Relaxed structures: Sb2S2Te

A second layer was laid on a sheet of Sb2S2Te, in different stackings. The atoms and the in-plane lattice relaxed, and the threefold axis kept the layers from sliding.

A sheet of Sb2S2Te, relaxed in HSE06+D3 (VASP):
5
Lattice="3.9935 0 0 -1.9968 3.4585 0 0 0 19.9664" pbc="T T F"
S 1.997 1.153 6.546
Sb 0 2.306 7.882
Te 0 0 9.983
Sb 1.997 1.153 12.085
S 0 2.306 13.421

A sheet of Sb2S2Te, relaxed in rev-vdW-DF2 (VASP):
5
Lattice="4.026 0 0 -2.013 3.4866 0 0 0 19.9664" pbc="T T F"
S 2.013 1.162 6.484
Sb 0 2.324 7.859
Te 0 0 9.983
Sb 2.013 1.162 12.107
S 0 2.324 13.482

A sheet of Sb2S2Te, relaxed in r2SCAN+D3(BJ) (VASP):
5
Lattice="4.0064 0 0 -2.0032 3.4697 0 0 0 19.9664" pbc="T T F"
S 2.003 1.157 6.519
Sb 0 2.313 7.877
Te 0 0 9.983
Sb 2.003 1.157 12.089
S 0 2.313 13.448

A sheet of Sb2S2Te, relaxed in r2SCAN+rVV10 (VASP):
5
Lattice="4.0105 0 0 -2.0053 3.4732 0 0 0 19.9664" pbc="T T F"
S 2.005 1.158 6.513
Sb 0 2.315 7.872
Te 0 0 9.983
Sb 2.005 1.158 12.094
S 0 2.315 13.454

A sheet of Sb2S2Te, two layers, parallel, S over S, relaxed in HSE06+D3 (VASP):
10
Lattice="3.9915 0 0 -1.9958 3.4568 0 0 0 30.7028" pbc="T T F"
S 0 2.305 6.634
Sb 0 0 7.971
Te 1.996 1.152 10.072
Sb 0 2.305 12.171
S 0 0 13.505
S 0 0 17.197
Sb 1.996 1.152 18.532
Te 0 2.305 20.631
Sb 0 0 22.731
S 1.996 1.152 24.069

A sheet of Sb2S2Te, two layers, parallel, S over S, relaxed in rev-vdW-DF2 (VASP):
10
Lattice="4.0241 0 0 -2.0121 3.485 0 0 0 30.7028" pbc="T T F"
S 0 2.323 6.583
Sb 0 0 7.958
Te 2.012 1.162 10.084
Sb 0 2.323 12.208
S 0 0 13.588
S 0 0 17.115
Sb 2.012 1.162 18.495
Te 0 2.323 20.619
Sb 0 0 22.744
S 2.012 1.162 24.12

A sheet of Sb2S2Te, two layers, parallel, S over S, relaxed in r2SCAN+D3(BJ) (VASP):
10
Lattice="4.0029 0 0 -2.0014 3.4666 0 0 0 30.7028" pbc="T T F"
S 0 2.311 6.613
Sb 0 0 7.973
Te 2.001 1.156 10.08
Sb 0 2.311 12.185
S 0 0 13.544
S 0 0 17.158
Sb 2.001 1.156 18.518
Te 0 2.311 20.622
Sb 0 0 22.73
S 2.001 1.156 24.09

A sheet of Sb2S2Te, two layers, parallel, S over S, relaxed in r2SCAN+rVV10 (VASP):
10
Lattice="4.0091 0 0 -2.0046 3.472 0 0 0 30.7028" pbc="T T F"
S 0 2.315 6.597
Sb 0 0 7.957
Te 2.005 1.157 10.068
Sb 0 2.315 12.178
S 0 0 13.539
S 0 0 17.163
Sb 2.005 1.157 18.525
Te 0 2.315 20.635
Sb 0 0 22.746
S 2.005 1.157 24.106

A sheet of Sb2S2Te, two layers, parallel, S over Sb, relaxed in HSE06+D3 (VASP):
10
Lattice="3.9956 0 0 -1.9978 3.4602 0 0 0 30.0028" pbc="T T F"
S 0 2.307 6.608
Sb 0 0 7.942
Te 1.998 1.153 10.042
Sb 0 2.307 12.138
S 0 0 13.466
S 0 2.307 16.536
Sb 0 0 17.864
Te 1.998 1.153 19.961
Sb 0 2.307 22.06
S 0 0 23.395

A sheet of Sb2S2Te, two layers, parallel, S over Sb, relaxed in rev-vdW-DF2 (VASP):
10
Lattice="4.0325 0 0 -2.0163 3.4923 0 0 0 30.0028" pbc="T T F"
S 0 2.328 6.616
Sb 0 0 7.986
Te 2.016 1.164 10.109
Sb 0 2.328 12.228
S 0 0 13.6
S 0 2.328 16.403
Sb 0 0 17.775
Te 2.016 1.164 19.894
Sb 0 2.328 22.017
S 0 0 23.387

A sheet of Sb2S2Te, two layers, parallel, S over Sb, relaxed in r2SCAN+D3(BJ) (VASP):
10
Lattice="4.01 0 0 -2.005 3.4727 0 0 0 30.0028" pbc="T T F"
S 0 2.315 6.653
Sb 0 0 8.009
Te 2.005 1.158 10.114
Sb 0 2.315 12.214
S 0 0 13.565
S 0 2.315 16.438
Sb 0 0 17.788
Te 2.005 1.158 19.889
Sb 0 2.315 21.994
S 0 0 23.35

A sheet of Sb2S2Te, two layers, parallel, S over Sb, relaxed in r2SCAN+rVV10 (VASP):
10
Lattice="4.0165 0 0 -2.0083 3.4784 0 0 0 30.0028" pbc="T T F"
S 0 2.319 6.637
Sb 0 0 7.993
Te 2.008 1.159 10.102
Sb 0 2.319 12.209
S 0 0 13.563
S 0 2.319 16.44
Sb 0 0 17.794
Te 2.008 1.159 19.9
Sb 0 2.319 22.01
S 0 0 23.366

A sheet of Sb2S2Te, two layers, parallel, S over Te, relaxed in HSE06+D3 (VASP):
10
Lattice="3.9966 0 0 -1.9983 3.4611 0 0 0 30.0028" pbc="T T F"
S 0 2.307 6.679
Sb 0 0 8.011
Te 1.998 1.154 10.11
Sb 0 2.307 12.205
S 0 0 13.535
S 1.998 1.154 16.467
Sb 0 2.307 17.798
Te 0 0 19.893
Sb 1.998 1.154 21.991
S 0 2.307 23.324

A sheet of Sb2S2Te, two layers, parallel, S over Te, relaxed in rev-vdW-DF2 (VASP):
10
Lattice="4.0381 0 0 -2.0191 3.4971 0 0 0 30.0028" pbc="T T F"
S 0 2.331 6.778
Sb 0 0 8.141
Te 2.019 1.166 10.264
Sb 0 2.331 12.379
S 0 0 13.759
S 2.019 1.166 16.244
Sb 0 2.331 17.623
Te 0 0 19.738
Sb 2.019 1.166 21.862
S 0 2.331 23.225

A sheet of Sb2S2Te, two layers, parallel, S over Te, relaxed in r2SCAN+D3(BJ) (VASP):
10
Lattice="4.0113 0 0 -2.0057 3.4739 0 0 0 30.0028" pbc="T T F"
S 0 2.316 6.739
Sb 0 0 8.092
Te 2.006 1.158 10.198
Sb 0 2.316 12.298
S 0 0 13.654
S 2.006 1.158 16.349
Sb 0 2.316 17.705
Te 0 0 19.805
Sb 2.006 1.158 21.911
S 0 2.316 23.264

A sheet of Sb2S2Te, two layers, parallel, S over Te, relaxed in r2SCAN+rVV10 (VASP):
10
Lattice="4.0179 0 0 -2.0089 3.4796 0 0 0 30.0028" pbc="T T F"
S 0 2.32 6.718
Sb 0 0 8.071
Te 2.009 1.16 10.181
Sb 0 2.32 12.287
S 0 0 13.647
S 2.009 1.16 16.355
Sb 0 2.32 17.716
Te 0 0 19.822
Sb 2.009 1.16 21.932
S 0 2.32 23.285

A sheet of Sb2S2Te, two layers, turned 180°, S over S, relaxed in HSE06+D3 (VASP):
10
Lattice="3.9919 0 0 -1.9959 3.4571 0 0 0 30.7028" pbc="T T F"
S 0 2.305 6.622
Sb 0 0 7.959
Te 1.996 1.152 10.06
Sb 0 2.305 12.158
S 0 0 13.492
S 0 0 17.211
Sb 0 2.305 18.545
Te 1.996 1.152 20.643
Sb 0 0 22.744
S 0 2.305 24.08

A sheet of Sb2S2Te, two layers, turned 180°, S over S, relaxed in rev-vdW-DF2 (VASP):
10
Lattice="4.0248 0 0 -2.0124 3.4856 0 0 0 30.7028" pbc="T T F"
S 0 2.324 6.569
Sb 0 0 7.944
Te 2.012 1.162 10.069
Sb 0 2.324 12.192
S 0 0 13.572
S 0 0 17.131
Sb 0 2.324 18.511
Te 2.012 1.162 20.633
Sb 0 0 22.759
S 0 2.324 24.134

A sheet of Sb2S2Te, two layers, turned 180°, S over S, relaxed in r2SCAN+D3(BJ) (VASP):
10
Lattice="4.0033 0 0 -2.0017 3.467 0 0 0 30.7028" pbc="T T F"
S 0 2.311 6.604
Sb 0 0 7.964
Te 2.002 1.156 10.071
Sb 0 2.311 12.175
S 0 0 13.534
S 0 0 17.169
Sb 0 2.311 18.528
Te 2.002 1.156 20.632
Sb 0 0 22.739
S 0 2.311 24.099

A sheet of Sb2S2Te, two layers, turned 180°, S over S, relaxed in r2SCAN+rVV10 (VASP):
10
Lattice="4.0097 0 0 -2.0049 3.4725 0 0 0 30.7028" pbc="T T F"
S 0 2.315 6.587
Sb 0 0 7.946
Te 2.005 1.158 10.057
Sb 0 2.315 12.166
S 0 0 13.527
S 0 0 17.176
Sb 0 2.315 18.537
Te 2.005 1.158 20.646
Sb 0 0 22.756
S 0 2.315 24.116
